Crystal record: GaB4P5 (Cm)

GaB4P5 was built from AlB4P5 (Cm; itself made from BP by substitution) by replacing Al by Ga.

Structure relaxed by PBE in the program VASP. Relaxed separately: the machine-learned potential PET-OMAD-S.

Computing times, on virtual CPUs of a shared server
Method | k-points | One run
PBE (VASP) | 10×10×10 | 3.5 min on 4 CPUs
PET-OMAD-S | n/a | under 1 s on 1 CPU
One run is the wall time to compute the 10-atom cell from scratch, at fixed geometry with those k-points, plus any analysis of its bands, orbitals and charges, which differs between methods.

The formation energy's elemental references include orthorhombic P. In PBE, the conduction edge lies off the points of symmetry and was only roughly located, which at times puts the electron mass 10% or more off.

Monoclinic, Cm (No. 8), with a = 11.081 Å, b = 3.324 Å, c = 8.223 Å, β = 118.9°
B 2a (0.9927, 0, 0.982), 2a (0.7935, 0, 0.194), 2a (0.4083, 0, 0.607), 2a (0.2050, 0, 0.819)
Ga 2a (0.6023, 0, 0.402)
P 2a (0.8254, 0, 0.456), 2a (0.6072, 0, 0.685), 2a (0.3956, 0, 0.842), 2a (0.1947, 0, 0.055), 2a (0.9753, 0, 0.208)

Ga has 4 P at 2.26 to 2.30 Å; B has 4 P at 1.96 to 2.03 Å.

Property | PBE | PET-OMAD-S
Band gap (eV) | 0.50 | n/a
Formation energy (eV/atom) | −0.294 | −0.326
Volume per atom (Å³) | 13.25 | 12.93
Bulk modulus (GPa) | n/a | 141
Harmonic-mean electron mass (m_e) | 0.310 | n/a

In PBE the gap is indirect; the valence edge is mainly P p. The tight-binding model GFN1-xTB disagrees on the band gap, giving 1.17 eV.

At 0 K, PET-OMAD-S finds no imaginary vibration in a supercell of 80 atoms.